Relaxed structures: In3SeF7

One point defect at a time was put into a sheet of In3SeF7: F vacancy (site 1 of 3); In vacancy. The perfect cell has 33 atoms. Its lattice was held, and the atoms relaxed.

A sheet of In3SeF7, relaxed in r2SCAN+D3(BJ)-ATM (our DFT code):
33
Lattice="0 11.8324 0 -10.2472 -5.9162 0 0 0 15.9247" pbc="T T F"
F -8.792 -5.076 6.534
F -6.831 -1.68 6.534
F -8.287 0.84 6.534
F -5.376 0.84 6.534
F -1.455 0.84 6.534
F -3.416 4.236 6.534
F -4.871 6.756 6.534
F -1.961 6.756 6.534
F 0 10.152 6.534
F -3.416 -1.972 6.585
F -6.831 3.944 6.585
F 0 3.944 6.585
In -8.494 -0.96 7.646
In -5.169 -0.96 7.646
In -1.662 -0.96 7.646
In -6.831 1.92 7.646
In 0 1.92 7.646
In -8.585 4.956 7.646
In -5.078 4.956 7.646
In -1.753 4.956 7.646
In -3.416 7.836 7.646
F -8.717 -2.856 8.485
F -4.946 -2.856 8.485
F -3.416 -0.205 8.485
F -8.362 3.061 8.485
F -5.301 3.061 8.485
F -1.531 3.061 8.485
F -6.831 5.711 8.485
F 0 5.711 8.485
F -1.885 8.977 8.485
Se -6.831 0 9.412
Se 0 0 9.412
Se -3.416 5.916 9.412

A sheet of In3SeF7, relaxed in LDA (SIESTA):
33
Lattice="0 11.7357 0 -10.1634 -5.8678 0 0 0 15.9247" pbc="T T F"
F -8.714 -5.031 6.521
F -6.776 -1.673 6.521
F -8.225 0.837 6.521
F -5.326 0.837 6.521
F -1.449 0.837 6.521
F -3.388 4.194 6.521
F -4.837 6.705 6.521
F -1.939 6.705 6.521
F 0 10.062 6.521
F -3.388 -1.956 6.596
F -6.776 3.912 6.596
F 0 3.912 6.596
In -8.423 -0.951 7.644
In -5.128 -0.951 7.644
In -1.647 -0.951 7.644
In -6.776 1.902 7.644
In 0 1.902 7.644
In -8.516 4.917 7.644
In -5.035 4.917 7.644
In -1.741 4.917 7.644
In -3.388 7.77 7.644
F -8.622 -2.846 8.494
F -4.929 -2.846 8.494
F -3.388 -0.176 8.494
F -8.317 3.022 8.494
F -5.234 3.022 8.494
F -1.542 3.022 8.494
F -6.776 5.692 8.494
F 0 5.692 8.494
F -1.846 8.89 8.494
Se -6.776 0 9.416
Se 0 0 9.416
Se -3.388 5.868 9.416

A neutral F vacancy (site 1 of 3) in a sheet of In3SeF7, 33-atom cell, spin-polarized, relaxed in r2SCAN (our DFT code):
32
Lattice="0 11.8552 0 -10.2669 -5.9276 0 0 0 15.9247" pbc="T T F"
F -6.322 -1.468 6.43
F -1.532 0.281 6.43
F -7.854 1.187 6.43
F -3.945 4.46 6.43
F -8.734 6.209 6.43
F -2.413 7.114 6.43
F -8.86 -2.788 6.548
F -1.407 3.139 6.548
F 0 5.577 6.548
F -3.422 -1.976 7.027
In -8.278 -0.827 6.995
In 0 1.655 6.995
F -6.845 3.952 7.027
In -1.989 5.1 6.995
F -5.099 1.008 7.192
F -5.168 6.935 7.192
F 0 9.84 7.192
In -5.109 -0.925 8.057
In -6.778 1.965 8.057
In -8.598 4.887 8.057
In -5.158 5.003 8.057
In -3.489 7.893 8.057
In -1.669 10.815 8.057
F -4.922 -2.792 9.015
F -3.379 -0.269 9.015
F -8.302 3.061 9.015
F -5.344 3.135 9.015
F -6.888 5.659 9.015
F -1.965 8.988 9.015
Se -7.277 -0.25 9.375
Se 0 0.5 9.375
Se -2.99 5.678 9.375

A neutral F vacancy (site 1 of 3) in a sheet of In3SeF7, 33-atom cell, spin-polarized, relaxed in PBEsol (our DFT code):
32
Lattice="0 11.8468 0 -10.2596 -5.9234 0 0 0 15.9247" pbc="T T F"
F -6.312 -1.47 6.417
F -1.537 0.278 6.417
F -7.849 1.192 6.417
F -3.948 4.453 6.417
F -8.722 6.201 6.417
F -2.411 7.116 6.417
F -8.849 -2.789 6.586
F -1.411 3.134 6.586
F 0 5.578 6.586
F -3.42 -1.974 7.013
In -8.26 -0.82 7.006
In 0 1.64 7.006
F -6.84 3.949 7.013
In -2 5.104 7.006
F -5.079 1.016 7.178
F -5.18 6.94 7.178
F 0 9.814 7.178
In -5.1 -0.917 8.05
In -6.764 1.965 8.05
In -8.596 4.875 8.05
In -5.16 5.007 8.05
In -3.496 7.889 8.05
In -1.664 10.798 8.05
F -4.928 -2.787 9.023
F -3.369 -0.262 9.023
F -8.297 3.049 9.023
F -5.331 3.137 9.023
F -6.891 5.661 9.023
F -1.962 8.972 9.023
Se -7.258 -0.241 9.371
Se 0 0.483 9.371
Se -3.002 5.682 9.371

A neutral F vacancy (site 1 of 3) in a sheet of In3SeF7, 33-atom cell, spin-polarized, relaxed in r2SCAN+D3(BJ)-ATM (our DFT code):
32
Lattice="0 11.8324 0 -10.2472 -5.9162 0 0 0 15.9247" pbc="T T F"
F -6.306 -1.467 6.429
F -1.533 0.279 6.429
F -7.839 1.188 6.429
F -3.941 4.449 6.429
F -8.714 6.195 6.429
F -2.408 7.105 6.429
F -8.839 -2.785 6.52
F -1.409 3.131 6.52
F 0 5.571 6.52
F -3.416 -1.972 7.034
In -8.264 -0.827 6.986
In 0 1.654 6.986
F -6.831 3.944 7.034
In -1.983 5.089 6.986
F -5.088 1.006 7.2
F -5.159 6.923 7.2
F 0 9.82 7.2
In -5.103 -0.926 8.063
In -6.769 1.96 8.063
In -8.581 4.882 8.063
In -5.144 4.99 8.063
In -3.478 7.876 8.063
In -1.666 10.799 8.063
F -4.913 -2.791 9.024
F -3.376 -0.266 9.024
F -8.289 3.057 9.024
F -5.334 3.125 9.024
F -6.871 5.651 9.024
F -1.958 8.973 9.024
Se -7.277 -0.257 9.372
Se 0 0.515 9.372
Se -2.97 5.659 9.372

A neutral F vacancy (site 1 of 3) in a sheet of In3SeF7, 33-atom cell, spin-polarized, relaxed in LDA (SIESTA):
32
Lattice="0 11.7357 0 -10.1634 -5.8678 0 0 0 15.9247" pbc="T T F"
F -8.746 -2.774 6.448
F -6.23 -1.469 6.417
F -1.545 0.262 6.417
F -7.775 1.207 6.417
F -1.417 3.094 6.448
F -3.934 4.399 6.417
F 0 5.548 6.448
F -8.619 6.129 6.417
F -2.389 7.075 6.417
In -8.19 -0.817 6.938
In 0 1.633 6.938
In -1.973 5.051 6.938
F -3.388 -1.956 7.051
F -6.776 3.912 7.051
F -5.03 1.008 7.235
F -5.134 6.876 7.235
F 0 9.72 7.235
In -5.071 -0.929 8.081
In -6.728 1.94 8.081
In -8.507 4.856 8.081
In -5.092 4.939 8.081
In -3.436 7.808 8.081
In -1.656 10.724 8.081
F -4.876 -2.78 9.063
F -3.358 -0.255 9.063
F -8.234 3.035 9.063
F -5.288 3.088 9.063
F -6.806 5.613 9.063
F -1.93 8.903 9.063
Se -7.266 -0.283 9.352
Se 0 0.566 9.352
Se -2.898 5.585 9.352
